Relaxed structures: Mo2S3Se

One point defect at a time was put into Mo2S3Se: Se vacancy; S-on-Se antisite; Mo vacancy (next to 6 S). The perfect cell has 24 atoms. Its lattice was held, and the atoms relaxed.

A neutral Se vacancy in Mo2S3Se (P3m1), 24-atom cell, relaxed in PBE+D3(BJ) (VASP):
{"group": "P3m1", "cell": {"a": 6.358, "c": 12.23}, "sites": [["Mo", "1b", "1/3", "2/3", 0.248], ["Mo", "1c", "2/3", "1/3", 0.7569], ["Mo", "3d", 0.1717, 0.3434, 0.757], ["Mo", "3d", 0.3332, 0.1666, 0.2483], ["S", "1b", "1/3", "2/3", 0.8847], ["S", "1c", "2/3", "1/3", 0.121], ["S", "1c", "2/3", "1/3", 0.3753], ["S", "3d", 0.1665, 0.3331, 0.121], ["S", "3d", 0.1671, 0.3341, 0.3754], ["S", "3d", 0.3264, 0.1632, 0.8813], ["Se", "3d", 0.3348, 0.1674, 0.6161]]}

A neutral S-on-Se antisite in Mo2S3Se (P3m1), 24-atom cell, relaxed in PBE+D3(BJ) (VASP):
{"group": "P3m1", "cell": {"a": 6.358, "c": 12.23}, "sites": [["Mo", "1a", 0, 0, 0.2477], ["Mo", "1b", "1/3", "2/3", 0.756], ["Mo", "3d", 0.3306, 0.1653, 0.7559], ["Mo", "3d", 0.5001, 0.0001, 0.2479], ["S", "1a", 0, 0, 0.6287], ["S", "1a", 0, 0, 0.884], ["S", "1b", "1/3", "2/3", 0.1206], ["S", "1b", "1/3", "2/3", 0.3748], ["S", "3d", 0.3327, 0.1663, 0.375], ["S", "3d", 0.3336, 0.1668, 0.1206], ["S", "3d", 0.5002, 0.0004, 0.8817], ["Se", "3d", 0.5, 0.0001, 0.615]]}

A neutral Mo vacancy (next to 6 S) in Mo2S3Se (P3m1), 24-atom cell, spin-polarized, relaxed in PBE+D3(BJ) (VASP):
{"group": "P3m1", "cell": {"a": 6.358, "c": 12.23}, "sites": [["Mo", "1b", "1/3", "2/3", 0.758], ["Mo", "3d", 0.3334, 0.1667, 0.7578], ["Mo", "3d", 0.5033, 0.0066, 0.2466], ["S", "1a", 0, 0, 0.8835], ["S", "1b", "1/3", "2/3", 0.121], ["S", "1b", "1/3", "2/3", 0.3723], ["S", "3d", 0.3345, 0.1673, 0.1223], ["S", "3d", 0.3379, 0.169, 0.3733], ["S", "3d", 0.5001, 0.0002, 0.8838], ["Se", "1a", 0, 0, 0.6166], ["Se", "3d", 0.0002, 0.5001, 0.6166]]}
